Relaxed structures: ZrScB4

In ZrScB4, every B atom was replaced by C, P or Ga. Each began in the structure of ZrScB4, and the atoms and the lattice relaxed within its symmetry.

ZrScB4 (P6/mmm), relaxed in r2SCAN (our DFT code):
{"group": "P6/mmm", "cell": {"a": 3.154, "c": 7.084}, "sites": [["B", "4h", "1/3", "2/3", 0.2517], ["Sc", "1b", 0, 0, 0.5], ["Zr", "1a", 0, 0, 0]]}

ZrScB4 (P6/mmm), relaxed in PBEsol (our DFT code):
{"group": "P6/mmm", "cell": {"a": 3.14, "c": 6.995}, "sites": [["B", "4h", "1/3", "2/3", 0.2517], ["Sc", "1b", 0, 0, 0.5], ["Zr", "1a", 0, 0, 0]]}

ZrScB4 (P6/mmm), relaxed in BEEF-vdW (VASP):
{"group": "P6/mmm", "cell": {"a": 3.154, "c": 7.068}, "sites": [["B", "4h", "1/3", "2/3", 0.252], ["Sc", "1b", 0, 0, 0.5], ["Zr", "1a", 0, 0, 0]]}

ZrScB4 (P6/mmm), relaxed in HSE06 (our DFT code):
{"group": "P6/mmm", "cell": {"a": 3.146, "c": 7.046}, "sites": [["B", "4h", "1/3", "2/3", 0.2514], ["Sc", "1b", 0, 0, 0.5], ["Zr", "1a", 0, 0, 0]]}

ZrScB4 (P6/mmm), relaxed in LDA (CP2K):
{"group": "P6/mmm", "cell": {"a": 3.114, "c": 6.946}, "sites": [["B", "4h", "1/3", "2/3", 0.252], ["Sc", "1b", 0, 0, 0.5], ["Zr", "1a", 0, 0, 0]]}

ZrScC4 (P6/mmm), unstable to distortion according to a learned potential, relaxed in PBEsol (our DFT code):
{"group": "P6/mmm", "cell": {"a": 2.824, "c": 7.44}, "sites": [["C", "4h", "1/3", "2/3", 0.2556], ["Sc", "1b", 0, 0, 0.5], ["Zr", "1a", 0, 0, 0]]}

ZrScC4 (P6/mmm), unstable to distortion according to a learned potential, relaxed in BEEF-vdW (VASP):
{"group": "P6/mmm", "cell": {"a": 2.833, "c": 7.642}, "sites": [["C", "4h", "1/3", "2/3", 0.2552], ["Sc", "1b", 0, 0, 0.5], ["Zr", "1a", 0, 0, 0]]}

ZrScC4 (P6/mmm), unstable to distortion according to a learned potential, relaxed in HSE06 (our DFT code):
{"group": "P6/mmm", "cell": {"a": 2.804, "c": 7.594}, "sites": [["C", "4h", "1/3", "2/3", 0.2552], ["Sc", "1b", 0, 0, 0.5], ["Zr", "1a", 0, 0, 0]]}

ZrScC4 (P6/mmm), unstable to distortion according to a learned potential, relaxed in LDA (CP2K):
{"group": "P6/mmm", "cell": {"a": 2.789, "c": 7.445}, "sites": [["C", "4h", "1/3", "2/3", 0.2559], ["Sc", "1b", 0, 0, 0.5], ["Zr", "1a", 0, 0, 0]]}

ZrScP4 (P6/mmm), unstable to distortion according to a learned potential, relaxed in PBEsol (our DFT code):
{"group": "P6/mmm", "cell": {"a": 4.045, "c": 6.794}, "sites": [["P", "4h", "1/3", "2/3", 0.2483], ["Sc", "1b", 0, 0, 0.5], ["Zr", "1a", 0, 0, 0]]}

ZrScP4 (P6/mmm), unstable to distortion according to a learned potential, relaxed in BEEF-vdW (VASP):
{"group": "P6/mmm", "cell": {"a": 4.079, "c": 6.877}, "sites": [["P", "4h", "1/3", "2/3", 0.2482], ["Sc", "1b", 0, 0, 0.5], ["Zr", "1a", 0, 0, 0]]}

ZrScP4 (P6/mmm), unstable to distortion according to a learned potential, relaxed in HSE06 (our DFT code):
{"group": "P6/mmm", "cell": {"a": 4.063, "c": 6.853}, "sites": [["P", "4h", "1/3", "2/3", 0.2472], ["Sc", "1b", 0, 0, 0.5], ["Zr", "1a", 0, 0, 0]]}

ZrScP4 (P6/mmm), unstable to distortion according to a learned potential, relaxed in LDA (CP2K):
{"group": "P6/mmm", "cell": {"a": 4.013, "c": 6.751}, "sites": [["P", "4h", "1/3", "2/3", 0.249], ["Sc", "1b", 0, 0, 0.5], ["Zr", "1a", 0, 0, 0]]}

ZrScGa4 (P6/mmm), unstable to distortion according to a learned potential, relaxed in PBEsol (our DFT code):
{"group": "P6/mmm", "cell": {"a": 4.279, "c": 6.429}, "sites": [["Ga", "4h", "1/3", "2/3", 0.2549], ["Sc", "1b", 0, 0, 0.5], ["Zr", "1a", 0, 0, 0]]}

ZrScGa4 (P6/mmm), unstable to distortion according to a learned potential, relaxed in BEEF-vdW (VASP):
{"group": "P6/mmm", "cell": {"a": 4.366, "c": 6.49}, "sites": [["Ga", "4h", "1/3", "2/3", 0.255], ["Sc", "1b", 0, 0, 0.5], ["Zr", "1a", 0, 0, 0]]}

ZrScGa4 (P6/mmm), unstable to distortion according to a learned potential, relaxed in HSE06 (our DFT code):
{"group": "P6/mmm", "cell": {"a": 4.221, "c": 6.854}, "sites": [["Ga", "4h", "1/3", "2/3", 0.2525], ["Sc", "1b", 0, 0, 0.5], ["Zr", "1a", 0, 0, 0]]}

ZrScGa4 (P6/mmm), unstable to distortion according to a learned potential, relaxed in LDA (CP2K):
{"group": "P6/mmm", "cell": {"a": 4.22, "c": 6.436}, "sites": [["Ga", "4h", "1/3", "2/3", 0.2555], ["Sc", "1b", 0, 0, 0.5], ["Zr", "1a", 0, 0, 0]]}

ZrScC4 (P6/mmm), held on the lattice of ZrScB4, relaxed in r2SCAN (our DFT code):
{"group": "P6/mmm", "cell": {"a": 3.154, "c": 7.084}, "sites": [["C", "4h", "1/3", "2/3", 0.2536], ["Sc", "1b", 0, 0, 0.5], ["Zr", "1a", 0, 0, 0]]}

ZrScC4 (P6/mmm), held on the lattice of ZrScB4, relaxed in PBEsol (our DFT code):
{"group": "P6/mmm", "cell": {"a": 3.14, "c": 6.995}, "sites": [["C", "4h", "1/3", "2/3", 0.2528], ["Sc", "1b", 0, 0, 0.5], ["Zr", "1a", 0, 0, 0]]}

ZrScC4 (P6/mmm), held on the lattice of ZrScB4, relaxed in BEEF-vdW (VASP):
{"group": "P6/mmm", "cell": {"a": 3.154, "c": 7.068}, "sites": [["C", "4h", "1/3", "2/3", 0.2534], ["Sc", "1b", 0, 0, 0.5], ["Zr", "1a", 0, 0, 0]]}

ZrScC4 (P6/mmm), held on the lattice of ZrScB4, relaxed in HSE06 (our DFT code):
{"group": "P6/mmm", "cell": {"a": 3.146, "c": 7.045}, "sites": [["C", "4h", "1/3", "2/3", 0.2528], ["Sc", "1b", 0, 0, 0.5], ["Zr", "1a", 0, 0, 0]]}

ZrScC4 (P6/mmm), held on the lattice of ZrScB4, relaxed in LDA (CP2K):
{"group": "P6/mmm", "cell": {"a": 3.114, "c": 6.946}, "sites": [["C", "4h", "1/3", "2/3", 0.2532], ["Sc", "1b", 0, 0, 0.5], ["Zr", "1a", 0, 0, 0]]}
